Ta5Hf3C8 (R-3m)

This crystal was built from Ta5Nb3C8 (R-3m; itself made from TaC by substitution) by replacing Nb by Hf.

Method
The DFT code relaxed the cell in PBEsol, with the DFT code's soft PAW datasets, plane waves to 420 eV, Gaussian smearing of 0.1 eV. A copy was also relaxed with the machine-learned potential MACE-MPA-0 and r2SCAN.

Computing times, on virtual CPUs of a shared Intel Xeon (Granite Rapids) server
Method | k-points | One run
PBEsol | 11×11×11 | 6.1 min on 2 CPUs
r2SCAN | 11×11×11 | 2.2 min on 4 CPUs
MACE-MPA-0 | n/a | under 1 s on 1 CPU
One run is the wall time to compute the 16-atom cell from scratch, at fixed geometry with those k-points, plus any analysis of its bands, orbitals and charges, which differs between methods.

The density of states is a broadened average over interpolated bands, and can be 20% or more from the value at the Fermi level itself. The formation energy's elemental references include diamond-cubic C.

Structure
data_Ta5Hf3C8
_symmetry_space_group_name_H-M 'R-3m'
_symmetry_Int_Tables_number 166
_cell_length_a 3.178
_cell_length_b 3.178
_cell_length_c 62.409
_cell_angle_alpha 90
_cell_angle_beta 90
_cell_angle_gamma 120
loop_
_atom_site_label
_atom_site_fract_x
_atom_site_fract_y
_atom_site_fract_z
C1 0 0 0.3116
C2 0 0 0.0624
C3 0 0 0.4362
C4 0 0 0.187
Hf1 0 0 0
Hf2 0 0 0.1248
Ta1 0 0 0.3754
Ta2 0 0 0.2508
Ta3 0 0 0.5

Properties
Method | Formation energy (eV/atom) | Volume per atom (Å³) | Bulk modulus (GPa) | Density of states within 0.4 eV of E_F (states/eV per atom)
PBEsol | −0.839 | 11.37 | n/a | 0.27
MACE-MPA-0 | −0.836 | 11.58 | 349 | n/a
r2SCAN | −0.927 | 11.57 | n/a | 0.25

It has no band gap in PBEsol, and the states at the Fermi level are mainly Ta d and C p.

Stability
At 0 K, MACE-MPA-0 finds no imaginary vibration at the zone centre.